La3Au2 (I4/mmm)

La3Au2 was derived from La3Cu2 (I4/mmm) by replacing Cu by Au.

Method
Our DFT code relaxed the cell in PBEsol, with our DFT code's soft PAW datasets, plane waves to 420 eV, Gaussian smearing of 0.1 eV. A copy was also relaxed with the hybrid HSE06 (our DFT code), the machine-learned potential SevenNet-l3i5 and r2SCAN (VASP).

Computing times, on virtual CPUs of a shared AMD EPYC server
Method | k-points | One run
PBEsol (our DFT code) | 10×10×10 | 39 s on 1 CPU
r2SCAN (VASP) | 10×10×10 | not given
MS1 (VASP) | 10×10×10 | not given
HSE06 (our DFT code) | 8×8×8 | 70 s on 8 CPUs
SevenNet-l3i5 | n/a | under 1 s on 1 CPU
One run is the wall time to compute the 5-atom cell from scratch, at fixed geometry with those k-points, plus any analysis of its bands, orbitals and charges, which differs between methods.

HSE06 tends to make a metal's bands too wide and its moments too large, so a GGA is often nearer to measurement. The density of states is a broadened average over interpolated bands, and can be 20% or more from the value at the Fermi level itself.

Structure
data_La3Au2
_symmetry_space_group_name_H-M 'I4/mmm'
_symmetry_Int_Tables_number 139
_cell_length_a 3.773
_cell_length_b 3.773
_cell_length_c 19.002
_cell_angle_alpha 90
_cell_angle_beta 90
_cell_angle_gamma 90
loop_
_atom_site_label
_atom_site_fract_x
_atom_site_fract_y
_atom_site_fract_z
Au1 0 0 0.3999
La1 0 0 0
La2 0 0 0.1868

Properties
Formation energy (eV/atom): PBEsol gives −0.592, HSE06 gives −0.632, SevenNet-l3i5 gives −0.667, r2SCAN gives −0.688
Volume per atom (Å³): PBEsol gives 27.05, HSE06 gives 29.71, SevenNet-l3i5 gives 30.23, r2SCAN gives 28.74
Bulk modulus (GPa): PBEsol gives 48, SevenNet-l3i5 gives 45
Density of states at E_F (states/eV per atom): PBEsol gives 0.93, HSE06 gives 0.84, r2SCAN gives 0.90
Shear modulus (GPa): PBEsol gives 20, SevenNet-l3i5 gives 13
Debye temperature from elasticity (K): PBEsol gives 158, SevenNet-l3i5 gives 130

It has no band gap in PBEsol, and the states at the Fermi level are mainly La d. It has none in HSE06 either.

Experiment
A sample of this composition has been made, with a cell that fits P4/mbm (Ovchinnikov et al., 2021).

Stability
At 0 K, PBEsol finds no imaginary vibration at the zone centre, though SevenNet-l3i5 finds a vibration that is very soft or unstable.